Relaxed structures: Ta8Zn

Films of Ta8Zn were cut with (100) or (110) faces. Each has the bulk's composition, and bare surfaces. The in-plane lattice was held at the bulk's, and all atoms relaxed.

The (100) surface of Ta8Zn (I4/mmm), 9.6 Å film, relaxed in r2SCAN:
18
Lattice="9.6393 0 0 0 3.4179 0 0 0 21.0377" pbc="T T F"
Ta 0 0 6.638
Ta 3.457 0 6.688
Ta 6.182 0 6.688
Ta 1.715 1.709 7.98
Ta 7.924 1.709 7.98
Zn 4.82 1.709 8.325
Ta 0 0 9.561
Ta 3.224 0 9.74
Ta 6.415 0 9.74
Ta 1.596 1.709 11.298
Ta 8.044 1.709 11.298
Ta 4.82 1.709 11.477
Zn 0 0 12.713
Ta 3.104 0 13.058
Ta 6.535 0 13.058
Ta 1.362 1.709 14.349
Ta 8.277 1.709 14.349
Ta 4.82 1.709 14.4

The (100) surface of Ta8Zn (I4/mmm), 9.6 Å film, relaxed in PBEsol:
18
Lattice="9.5939 0 0 0 3.3814 0 0 0 21.0377" pbc="T T F"
Ta 0 0 6.637
Ta 3.431 0 6.704
Ta 6.163 0 6.704
Ta 1.695 1.691 7.998
Ta 7.899 1.691 7.998
Zn 4.797 1.691 8.332
Ta 0 0 9.571
Ta 3.201 0 9.739
Ta 6.393 0 9.739
Ta 1.596 1.691 11.299
Ta 7.998 1.691 11.299
Ta 4.797 1.691 11.467
Zn 0 0 12.706
Ta 3.102 0 13.04
Ta 6.492 0 13.04
Ta 1.366 1.691 14.334
Ta 8.228 1.691 14.334
Ta 4.797 1.691 14.401

The (110) surface of Ta8Zn (I4/mmm), 13.6 Å film, relaxed in r2SCAN:
18
Lattice="3.4179 0 0 -1.7089 6.816 0 0 0 24.2759" pbc="T T F"
Ta 1.709 2.271 6.523
Ta 0 4.545 6.523
Ta 0 0 6.664
Ta 0 2.213 8.696
Ta 1.709 4.603 8.696
Zn 1.709 0 8.842
Ta 0 0 11.005
Ta 1.709 2.254 10.985
Ta 0 4.562 10.985
Ta 1.709 0 13.271
Ta 0 2.254 13.291
Ta 1.709 4.562 13.291
Zn 0 0 15.434
Ta 1.709 2.213 15.58
Ta 0 4.603 15.58
Ta 1.709 0 17.612
Ta 0 2.271 17.753
Ta 1.709 4.545 17.753

The (110) surface of Ta8Zn (I4/mmm), 13.6 Å film, relaxed in PBEsol:
18
Lattice="3.3814 0 0 -1.6907 6.7839 0 0 0 24.2759" pbc="T T F"
Ta 1.691 2.26 6.55
Ta 0 4.524 6.55
Ta 0 0 6.686
Ta 0 2.206 8.714
Ta 1.691 4.578 8.714
Zn 1.691 0 8.854
Ta 0 0 11.013
Ta 1.691 2.241 10.986
Ta 0 4.543 10.986
Ta 1.691 0 13.263
Ta 0 2.241 13.29
Ta 1.691 4.543 13.29
Zn 0 0 15.422
Ta 1.691 2.206 15.562
Ta 0 4.578 15.562
Ta 1.691 0 17.59
Ta 0 2.26 17.726
Ta 1.691 4.524 17.726
